Magnetic moments of Y4Cr3B6 (R-3m)

The starting structure is that of Y4Fe3B6 (R-3m), with Fe replaced by Cr.

Method
VASP relaxed the atoms and the lattice in PBE, with PBE PAW potentials (B, Cr_pv, Y_sv), a 520 eV cutoff, Gaussian smearing of 0.1 eV and 6×6×6 k-points along the computed cell's own vectors. The spins are collinear and spin–orbit coupling is left out, so no moment has an orbital part. An atom's moment is the part within a sphere round it, so the atoms' moments needn't add up to the cell's. In a test, such moments on V to Ni lay typically 0.2 to 0.4 μB from measured ordered moments. In a test, a search of spin orders like the one below ended with antiparallel spins for three in four known antiferromagnets, and with parallel ones for seven in eight ferromagnets.

Computing times, on virtual CPUs of a shared Intel Xeon server
Method | k-points | Work | Runs | Total CPU time
PBE (VASP) | 6×6×6 | 1 cell of 26 atoms, relaxed | 10 | 12 h
A total includes any relaxation, mostly from another method's geometry, and further runs for band edges, spin states, other properties or references, whose cells and meshes can differ.

The PBE formation energy is against the pure elements, each relaxed by the same method, and has no fitted corrections. In a test on known compounds, such values lay typically 0.05 eV per atom from measured enthalpies, and over 0.18 in one case of ten. It doesn't show whether the crystal is stable against other compounds.

Structure
The crystal is trigonal (R-3m). Its 26-atom cell in fractional coordinates:
a, b, c = 5.401, 5.401, 14.621 Å; α, β, γ = 100.64°, 100.64°, 60°
B 0.4161 0.0839 0.25
B 0.75 0.4161 0.25
B 0.0839 0.75 0.25
B 0.75 0.0839 0.25
B 0.4161 0.75 0.25
B 0.0839 0.4161 0.25
B 0.9161 0.5839 0.75
B 0.25 0.9161 0.75
B 0.5839 0.25 0.75
B 0.25 0.5839 0.75
B 0.9161 0.25 0.75
B 0.5839 0.9161 0.75
Cr 0 0 0
Cr 0.0522 0.0522 0.1567
Cr 0.4478 0.4478 0.3433
Cr 0.5 0.5 0.5
Cr 0.5522 0.5522 0.6567
Cr 0.9478 0.9478 0.8433
Y 0.1276 0.1276 0.3829
Y 0.3724 0.3724 0.1171
Y 0.7056 0.7056 0.1167
Y 0.7944 0.7944 0.3833
Y 0.6276 0.6276 0.8829
Y 0.8724 0.8724 0.6171
Y 0.2056 0.2056 0.6167
Y 0.2944 0.2944 0.8833

Spin moments in μB, in the same order of atoms:
PBE: 0.00 0.00 0.00 0.00 0.00 0.00 0.00 0.00 0.00 0.00 0.00 0.00 2.00 −0.72 0.72 −2.00 0.72 −0.72 0.04 −0.04 −0.04 0.04 −0.04 0.04 0.04 −0.04

Results
Property | Method and value
Net spin moment of the 26-atom cell | PBE gives 0.00 μB
Formation energy | PBE gives −0.361 eV/atom
Volume | PBE gives 13.88 Å³ per atom

In PBE the state given has antiparallel spins that cancel, and no gap or one of under 0.1 eV. Its spins started with sizes of 3 μB on Cr. The cell was doubled to hold this order. The crystal was first relaxed from a start with parallel spins, and two other patterns of signs were then tried at that geometry. The lower lay 11 meV per atom of Cr below the first state, so it was relaxed in its turn and is the one given. The first had antiparallel spins that don't cancel, with a net moment of 1.70 μB for this cell. An order that wasn't tried may lie lower. The relaxation kept the symmetry of the atoms and their starting spins. Any distortions of under 0.02 Å were then averaged out.